Relaxed structures: Ga3AlN3Sb

Biaxial strain was applied to Ga3AlN3Sb in the (0001) plane. Positive strain is tensile. Indices refer to the conventional cell of the ordered crystal (P3m1). The atoms and the rest of the lattice relaxed, so that the only stress is the imposed one.

Ga3AlN3Sb (P3m1), unstable to distortion according to a learned potential, relaxed in rev-vdW-DF2 (VASP):
{"group": "P3m1", "cell": {"a": 3.167, "c": 13.955}, "sites": [["Al", "1a", 0, 0, 0.9843], ["Ga", "1a", 0, 0, 0.6101], ["Ga", "1b", "1/3", "2/3", 0.1703], ["Ga", "1b", "1/3", "2/3", 0.8017], ["N", "1a", 0, 0, 0.1203], ["N", "1a", 0, 0, 0.7548], ["N", "1b", "1/3", "2/3", 0.943], ["Sb", "1b", "1/3", "2/3", 0.3656]]}

Ga3AlN3Sb (P3m1), +1% biaxial strain in the (0001) plane, relaxed in rev-vdW-DF2 (VASP):
{"group": "P3m1", "cell": {"a": 3.199, "c": 13.915}, "sites": [["Al", "1a", 0, 0, 0.9839], ["Ga", "1a", 0, 0, 0.6101], ["Ga", "1b", "1/3", "2/3", 0.1695], ["Ga", "1b", "1/3", "2/3", 0.8016], ["N", "1a", 0, 0, 0.1204], ["N", "1a", 0, 0, 0.7556], ["N", "1b", "1/3", "2/3", 0.9434], ["Sb", "1b", "1/3", "2/3", 0.3655]]}

Ga3AlN3Sb (P3m1), +2% biaxial strain in the (0001) plane, relaxed in rev-vdW-DF2 (VASP):
{"group": "P3m1", "cell": {"a": 3.23, "c": 13.876}, "sites": [["Al", "1a", 0, 0, 0.9835], ["Ga", "1a", 0, 0, 0.6102], ["Ga", "1b", "1/3", "2/3", 0.1688], ["Ga", "1b", "1/3", "2/3", 0.8015], ["N", "1a", 0, 0, 0.1205], ["N", "1a", 0, 0, 0.7564], ["N", "1b", "1/3", "2/3", 0.9438], ["Sb", "1b", "1/3", "2/3", 0.3655]]}

Ga3AlN3Sb (P3m1), +3% biaxial strain in the (0001) plane, relaxed in rev-vdW-DF2 (VASP):
{"group": "P3m1", "cell": {"a": 3.262, "c": 13.838}, "sites": [["Al", "1a", 0, 0, 0.9831], ["Ga", "1a", 0, 0, 0.6103], ["Ga", "1b", "1/3", "2/3", 0.168], ["Ga", "1b", "1/3", "2/3", 0.8014], ["N", "1a", 0, 0, 0.1205], ["N", "1a", 0, 0, 0.7572], ["N", "1b", "1/3", "2/3", 0.9441], ["Sb", "1b", "1/3", "2/3", 0.3654]]}

Ga3AlN3Sb (P3m1), +3% biaxial strain in the (0001) plane, other dimensions held, relaxed in rev-vdW-DF2 (VASP):
{"group": "P3m1", "cell": {"a": 3.262, "c": 13.948}, "sites": [["Al", "1a", 0, 0, 0.9831], ["Ga", "1a", 0, 0, 0.6125], ["Ga", "1b", "1/3", "2/3", 0.167], ["Ga", "1b", "1/3", "2/3", 0.8025], ["N", "1a", 0, 0, 0.1195], ["N", "1a", 0, 0, 0.7582], ["N", "1b", "1/3", "2/3", 0.9441], ["Sb", "1b", "1/3", "2/3", 0.3631]]}
